Relaxed structures: GeSb2Te4

Sheets with different numbers of (0001) layers were taken from layered GeSb2Te4, stacked as in the bulk. Each sheet stands free in vacuum, and its atoms and in-plane lattice relaxed.

GeSb2Te4 (R3m), relaxed in LDA (VASP):
{"group": "R3m", "cell": {"a": 4.219, "c": 40.023}, "sites": [["Ge", "3a", 0, 0, 0.4296], ["Sb", "3a", 0, 0, 0.0032], ["Sb", "3a", 0, 0, 0.5714], ["Te", "3a", 0, 0, 0.1316], ["Te", "3a", 0, 0, 0.2884], ["Te", "3a", 0, 0, 0.7136], ["Te", "3a", 0, 0, 0.8621]]}

A sheet of GeSb2Te4 (R3m), 2 layers, relaxed in LDA (VASP):
14
Lattice="4.1901 0 0 -2.095 3.6287 0 0 0 38.2291" pbc="T T F"
Te 0 0 6.942
Sb 0 2.419 8.641
Te 2.095 1.21 10.631
Sb 0 0 12.598
Te 0 2.419 14.351
Ge 2.095 1.21 16.347
Te 0 0 17.77
Te 0 2.419 20.39
Sb 2.095 1.21 22.124
Te 0 0 24.107
Sb 0 2.419 26.095
Te 2.095 1.21 27.833
Ge 0 0 29.847
Te 0 2.419 31.237
